Monoclinic Pb2CaSnTe4 from first principles

This crystal was derived from Sr2CaSnTe4 (P2/m) by replacing Sr by Pb.

Structure relaxed by PBEsol in our DFT code. Also run on that structure: the hybrid HSE06 (VASP) and the hybrid HISS+SOC (our DFT code).

Computing times, on virtual CPUs of a shared AMD EPYC server
Method | k-points | One run
PBEsol (our DFT code) | 3×5×3 | 24 s on 1 CPU
r2SCAN (our DFT code) | 3×5×3 | 37 s on 1 CPU
HLE17 (VASP) | 3×5×3 | not given
HSE06 (VASP) | 2×3×2 | not given
HISS+SOC (our DFT code) | 2×3×2 | 3.4 min on 2 CPUs
One run is the wall time to compute the 8-atom cell from scratch, at fixed geometry with those k-points, plus any analysis of its bands, orbitals and charges, which differs between methods.

For the thermal conductivity, force constants were fitted to randomly displaced supercells, with k-meshes of their own, for the phonons' Boltzmann equation with three-phonon, four-phonon and isotope scattering. The crystal is perfect, ordered and at its 0 K volume, and conduction and scattering by electrons are left out. With PBEsol, half of about 90 measured crystals came within a fifth and nine in ten within a factor of 1.7, not counting the softest and most anharmonic, for which no value is given. Heat that tunnels between modes is added, by Wigner's formula. Where vibrations are sensitive to thermal motion, as here, PBEsol has typically come out a sixth too low. A random alloy can conduct several times less than an ordered one, and tens of times less if its masses differ widely. HISS is a doubly range-separated hybrid on PBE, with exact exchange only at middle range.

Monoclinic, P2/m (No. 10), with a = 7.817 Å, b = 4.502 Å, c = 7.826 Å, β = 109.4°
Ca 1e (1/2, 1/2, 0)
Pb 1a (0, 0, 0), 1f (0, 1/2, 1/2)
Sn 1g (1/2, 0, 1/2)
Te 2m (0.741, 0, 0.247), 2n (0.258, 1/2, 0.253)

Band gap (eV): PBEsol gives 0.47, HSE06 gives 0.79, HISS+SOC gives 0.17
Formation energy (eV/atom): PBEsol gives −0.660
Volume per atom (Å³): PBEsol gives 32.47
Mean lattice thermal conductivity at 300 K (W/(m K)): PBEsol gives 1.68

In PBEsol the gap is nearly direct; the valence edge is mainly Te p and Sn s; the conduction edge is mainly Pb p and Sn p. HLE17 in the program VASP disagrees on the band gap, giving 1.09 eV.

At 0 K, PBEsol finds no imaginary vibration at the zone centre, though r2SCAN in our DFT code finds a vibration that is very soft or unstable.